Relaxed structures: Sr8Sn4PO15

A second P atom was put on O sites at different distances from the first, in P-doped Sr2SnO4. All runs used one cell of 28 atoms, in which the atoms and the lattice relaxed.

Sr8Sn4PO15 (Cmm2), spin-polarized, relaxed in r2SCAN:
{"group": "Cmm2", "cell": {"a": 8.467, "b": 8.491, "c": 12.353}, "sites": [["O", "2a", 0, 0, 0.468], ["O", "2a", 0, 0, 0.9585], ["O", "2b", 0, 0.5, 0.5302], ["O", "4c", 0.25, 0.25, 0.4997], ["O", "4c", 0.25, 0.25, 0.9923], ["O", "4d", 0.2012, 0, 0.6613], ["O", "4d", 0.2023, 0.5, 0.3413], ["O", "4e", 0, 0.1872, 0.1634], ["O", "4e", 0, 0.2948, 0.83], ["P", "2b", 0, 0.5, 0.0682], ["Sn", "4d", 0.2488, 0, 0.5011], ["Sn", "4e", 0, 0.236, 0.992], ["Sr", "4d", 0.2052, 0, 0.1608], ["Sr", "4d", 0.2273, 0.5, 0.8491], ["Sr", "4e", 0, 0.2305, 0.6416], ["Sr", "4e", 0, 0.2759, 0.3549]]}

Sr8Sn4PO15 (Cmm2), spin-polarized, relaxed in PBEsol:
{"group": "Cmm2", "cell": {"a": 8.449, "b": 8.513, "c": 12.211}, "sites": [["O", "2a", 0, 0, 0.4677], ["O", "2b", 0, 0.5, 0.0439], ["O", "2b", 0, 0.5, 0.5355], ["O", "4c", 0.25, 0.25, 0.0074], ["O", "4c", 0.25, 0.25, 0.5002], ["O", "4d", 0.1894, 0.5, 0.8358], ["O", "4d", 0.1982, 0, 0.1715], ["O", "4e", 0, 0.1992, 0.6604], ["O", "4e", 0, 0.3035, 0.3372], ["P", "2a", 0, 0, 0.9232], ["Sn", "4d", 0.2387, 0.5, 0.009], ["Sn", "4e", 0, 0.2518, 0.4989], ["Sr", "4d", 0.2208, 0, 0.6452], ["Sr", "4d", 0.2289, 0.5, 0.3588], ["Sr", "4e", 0, 0.2254, 0.1497], ["Sr", "4e", 0, 0.2978, 0.8406]]}

Sr8Sn4PO15 (Cmm2), spin-polarized, relaxed in r2SCAN+D3(BJ):
{"group": "Cmm2", "cell": {"a": 8.436, "b": 8.456, "c": 12.317}, "sites": [["O", "2a", 0, 0, 0.4678], ["O", "2a", 0, 0, 0.9585], ["O", "2b", 0, 0.5, 0.5302], ["O", "4c", 0.25, 0.25, 0.4996], ["O", "4c", 0.25, 0.25, 0.9925], ["O", "4d", 0.2014, 0, 0.6615], ["O", "4d", 0.2025, 0.5, 0.341], ["O", "4e", 0, 0.1877, 0.1637], ["O", "4e", 0, 0.2948, 0.8298], ["P", "2b", 0, 0.5, 0.0688], ["Sn", "4d", 0.2488, 0, 0.5011], ["Sn", "4e", 0, 0.2363, 0.992], ["Sr", "4d", 0.2053, 0, 0.1606], ["Sr", "4d", 0.2276, 0.5, 0.8492], ["Sr", "4e", 0, 0.2309, 0.6416], ["Sr", "4e", 0, 0.2754, 0.3547]]}

Sr4Sn2PO7 (Cm), close pair, relaxed in r2SCAN:
{"group": "Cm", "cell": {"a": 8.513, "b": 8.366, "c": 12.881, "beta": 92.95}, "sites": [["O", "2a", 0.0347, 0, 0.183], ["O", "2a", 0.0679, 0.5, 0.8486], ["O", "2a", 0.2304, 0.5, 0.0591], ["O", "2a", 0.2528, 0, 0.4671], ["O", "2a", 0.2605, 0.5, 0.524], ["O", "2a", 0.4373, 0, 0.1641], ["O", "4b", 0.0077, 0.2536, 0.4929], ["O", "4b", 0.2465, 0.2975, 0.3384], ["O", "4b", 0.27, 0.206, 0.6483], ["O", "4b", 0.4659, 0.2502, 0.0248], ["P", "2a", 0.027, 0, 0.8328], ["P", "2a", 0.2149, 0, 0.9565], ["Sn", "2a", 0.0015, 0.5, 0.0074], ["Sn", "2a", 0.4616, 0.5, 0.0325], ["Sn", "4b", 0.2579, 0.2523, 0.4928], ["Sr", "2a", 0.0144, 0.5, 0.35], ["Sr", "2a", 0.0424, 0, 0.6145], ["Sr", "2a", 0.4763, 0.5, 0.3561], ["Sr", "2a", 0.4917, 0, 0.6364], ["Sr", "4b", 0.235, 0.2266, 0.1532], ["Sr", "4b", 0.2604, 0.2754, 0.8335]]}

Sr4Sn2PO7 (Cm), close pair, relaxed in PBEsol:
{"group": "Cm", "cell": {"a": 8.517, "b": 8.377, "c": 12.725, "beta": 93.12}, "sites": [["O", "2a", 0.0389, 0, 0.1836], ["O", "2a", 0.0741, 0.5, 0.8469], ["O", "2a", 0.2289, 0.5, 0.0651], ["O", "2a", 0.2519, 0, 0.4634], ["O", "2a", 0.2613, 0.5, 0.5289], ["O", "2a", 0.4328, 0, 0.1643], ["O", "4b", 0.008, 0.2541, 0.4929], ["O", "4b", 0.2462, 0.3027, 0.3372], ["O", "4b", 0.2708, 0.2004, 0.6498], ["O", "4b", 0.4627, 0.2505, 0.0233], ["P", "2a", 0.0257, 0, 0.8321], ["P", "2a", 0.2155, 0, 0.9567], ["Sn", "2a", 0.0022, 0.5, 0.0066], ["Sn", "2a", 0.459, 0.5, 0.032], ["Sn", "4b", 0.2583, 0.2524, 0.4929], ["Sr", "2a", 0.0169, 0.5, 0.3496], ["Sr", "2a", 0.0453, 0, 0.6135], ["Sr", "2a", 0.4735, 0.5, 0.3556], ["Sr", "2a", 0.4911, 0, 0.637], ["Sr", "4b", 0.2341, 0.2237, 0.1526], ["Sr", "4b", 0.2613, 0.2748, 0.8336]]}

Sr4Sn2PO7 (Cm), close pair, relaxed in r2SCAN+D3(BJ):
{"group": "Cm", "cell": {"a": 8.481, "b": 8.33, "c": 12.833, "beta": 92.99}, "sites": [["O", "2a", 0.0343, 0, 0.1831], ["O", "2a", 0.0667, 0.5, 0.8474], ["O", "2a", 0.2302, 0.5, 0.0584], ["O", "2a", 0.2522, 0, 0.467], ["O", "2a", 0.2608, 0.5, 0.5244], ["O", "2a", 0.4377, 0, 0.1642], ["O", "4b", 0.0078, 0.2542, 0.4931], ["O", "4b", 0.2465, 0.2972, 0.3382], ["O", "4b", 0.2703, 0.2062, 0.649], ["O", "4b", 0.4657, 0.2501, 0.024], ["P", "2a", 0.0271, 0, 0.8325], ["P", "2a", 0.215, 0, 0.9564], ["Sn", "2a", 0.0011, 0.5, 0.0068], ["Sn", "2a", 0.4616, 0.5, 0.0322], ["Sn", "4b", 0.258, 0.2522, 0.493], ["Sr", "2a", 0.0138, 0.5, 0.3502], ["Sr", "2a", 0.0421, 0, 0.6147], ["Sr", "2a", 0.4765, 0.5, 0.3562], ["Sr", "2a", 0.493, 0, 0.6378], ["Sr", "4b", 0.2348, 0.227, 0.1533], ["Sr", "4b", 0.2608, 0.2754, 0.8337]]}

Sr4Sn2PO7 (Cm), middle pair, relaxed in r2SCAN:
{"group": "Cm", "cell": {"a": 8.677, "b": 8.31, "c": 12.731, "beta": 93.04}, "sites": [["O", "2a", 0.0373, 0.5, 0.166], ["O", "2a", 0.2352, 0.5, 0.9824], ["O", "2a", 0.256, 0, 0.5281], ["O", "2a", 0.2607, 0.5, 0.4604], ["O", "2a", 0.4178, 0.5, 0.1857], ["O", "2a", 0.4887, 0, 0.8363], ["O", "4b", 0.0067, 0.2548, 0.4945], ["O", "4b", 0.2435, 0.1973, 0.3392], ["O", "4b", 0.2707, 0.3042, 0.6501], ["O", "4b", 0.4664, 0.2496, 0.0286], ["P", "2a", 0.0672, 0, 0.8393], ["P", "2a", 0.2182, 0, 0.9842], ["Sn", "2a", 0.0034, 0.5, 0.0015], ["Sn", "2a", 0.4598, 0.5, 0.0337], ["Sn", "4b", 0.2557, 0.2505, 0.4949], ["Sr", "2a", 0.0173, 0, 0.3598], ["Sr", "2a", 0.0286, 0.5, 0.6424], ["Sr", "2a", 0.4789, 0, 0.3539], ["Sr", "2a", 0.4949, 0.5, 0.6202], ["Sr", "4b", 0.2268, 0.2692, 0.1553], ["Sr", "4b", 0.2982, 0.2626, 0.8404]]}

Sr4Sn2PO7 (Cm), middle pair, relaxed in PBEsol (doubtful: it relaxed to a cell whose proportions differ from the given one's by over 8%):
{"group": "Cm", "cell": {"a": 8.693, "b": 8.31, "c": 12.59, "beta": 93.17}, "sites": [["O", "2a", 0.0426, 0.5, 0.1674], ["O", "2a", 0.2345, 0.5, 0.9758], ["O", "2a", 0.2569, 0, 0.5322], ["O", "2a", 0.261, 0.5, 0.4569], ["O", "2a", 0.4113, 0.5, 0.1866], ["O", "2a", 0.4801, 0, 0.8339], ["O", "4b", 0.0069, 0.2547, 0.4944], ["O", "4b", 0.2435, 0.1923, 0.3381], ["O", "4b", 0.271, 0.3086, 0.6514], ["O", "4b", 0.465, 0.2492, 0.0301], ["P", "2a", 0.0681, 0, 0.8399], ["P", "2a", 0.2191, 0, 0.9873], ["Sn", "2a", 0.0042, 0.5, 0.0013], ["Sn", "2a", 0.4583, 0.5, 0.0335], ["Sn", "4b", 0.256, 0.2503, 0.4949], ["Sr", "2a", 0.0188, 0, 0.3595], ["Sr", "2a", 0.0325, 0.5, 0.6424], ["Sr", "2a", 0.4771, 0, 0.3538], ["Sr", "2a", 0.4934, 0.5, 0.6203], ["Sr", "4b", 0.2261, 0.2704, 0.1553], ["Sr", "4b", 0.3025, 0.2584, 0.8404]]}

Sr4Sn2PO7 (Cm), middle pair, relaxed in r2SCAN+D3(BJ):
{"group": "Cm", "cell": {"a": 8.629, "b": 8.271, "c": 12.701, "beta": 92.94}, "sites": [["O", "2a", 0.0365, 0.5, 0.1662], ["O", "2a", 0.2361, 0.5, 0.9826], ["O", "2a", 0.2557, 0, 0.528], ["O", "2a", 0.2604, 0.5, 0.4603], ["O", "2a", 0.4184, 0.5, 0.1861], ["O", "2a", 0.4919, 0, 0.8359], ["O", "4b", 0.0064, 0.2549, 0.4946], ["O", "4b", 0.2436, 0.1977, 0.339], ["O", "4b", 0.2702, 0.3039, 0.6505], ["O", "4b", 0.4671, 0.2496, 0.0287], ["P", "2a", 0.0674, 0, 0.8385], ["P", "2a", 0.2188, 0, 0.983], ["Sn", "2a", 0.0037, 0.5, 0.0013], ["Sn", "2a", 0.4608, 0.5, 0.034], ["Sn", "4b", 0.2555, 0.2506, 0.4949], ["Sr", "2a", 0.017, 0, 0.3599], ["Sr", "2a", 0.0268, 0.5, 0.6429], ["Sr", "2a", 0.4796, 0, 0.3537], ["Sr", "2a", 0.495, 0.5, 0.6205], ["Sr", "4b", 0.2272, 0.2683, 0.1554], ["Sr", "4b", 0.2959, 0.265, 0.8404]]}

Sr4Sn2PO7 (Cmm2), far pair, spin-polarized, relaxed in r2SCAN:
{"group": "Cmm2", "cell": {"a": 8.752, "b": 8.811, "c": 12.156}, "sites": [["O", "2a", 0, 0, 0.4655], ["O", "2b", 0, 0.5, 0.5345], ["O", "4c", 0.25, 0.25, 0.5], ["O", "4c", 0.25, 0.25, 0.9998], ["O", "4d", 0.1842, 0.5, 0.8298], ["O", "4d", 0.1843, 0, 0.1702], ["O", "4e", 0, 0.1948, 0.6589], ["O", "4e", 0, 0.3051, 0.3411], ["P", "2a", 0, 0, 0.9128], ["P", "2b", 0, 0.5, 0.0875], ["Sn", "4d", 0.2499, 0.5, 0], ["Sn", "4e", 0, 0.25, 0.5], ["Sr", "4d", 0.2172, 0.5, 0.3587], ["Sr", "4d", 0.2173, 0, 0.6414], ["Sr", "4e", 0, 0.1977, 0.1618], ["Sr", "4e", 0, 0.3023, 0.8382]]}

Sr4Sn2PO7 (Cmm2), far pair, spin-polarized, relaxed in PBEsol (doubtful):
{"group": "Cmm2", "cell": {"a": 8.663, "b": 8.821, "c": 12.076}, "sites": [["O", "2a", 0, 0, 0.4642], ["O", "2b", 0, 0.5, 0.5358], ["O", "4c", 0.25, 0.25, 0.5], ["O", "4c", 0.25, 0.25, 0], ["O", "4d", 0.1853, 0.5, 0.8284], ["O", "4d", 0.1853, 0, 0.1716], ["O", "4e", 0, 0.1928, 0.6604], ["O", "4e", 0, 0.3072, 0.3396], ["P", "2a", 0, 0, 0.9088], ["P", "2b", 0, 0.5, 0.0913], ["Sn", "4d", 0.25, 0.5, 0], ["Sn", "4e", 0, 0.25, 0.5], ["Sr", "4d", 0.2161, 0.5, 0.359], ["Sr", "4d", 0.2161, 0, 0.641], ["Sr", "4e", 0, 0.1973, 0.1606], ["Sr", "4e", 0, 0.3027, 0.8394]]}

Sr4Sn2PO7 (started in Cmm2), far pair, spin-polarized, relaxed in r2SCAN+D3(BJ):
{"group": "Cmme", "cell": {"a": 8.709, "b": 8.782, "c": 12.111}, "sites": [["O", "4a", 0.25, 0, 0], ["O", "4b", 0.25, 0, 0.5], ["O", "4g", 0, 0.25, 0.0348], ["O", "8m", 0, 0.0551, 0.8407], ["O", "8n", 0.1844, 0.25, 0.3296], ["P", "4g", 0, 0.25, 0.5881], ["Sn", "4c", 0, 0, 0], ["Sn", "4f", 0.25, 0.25, 0.5], ["Sr", "8m", 0, 0.0521, 0.3386], ["Sr", "8n", 0.2178, 0.25, 0.8586]]}
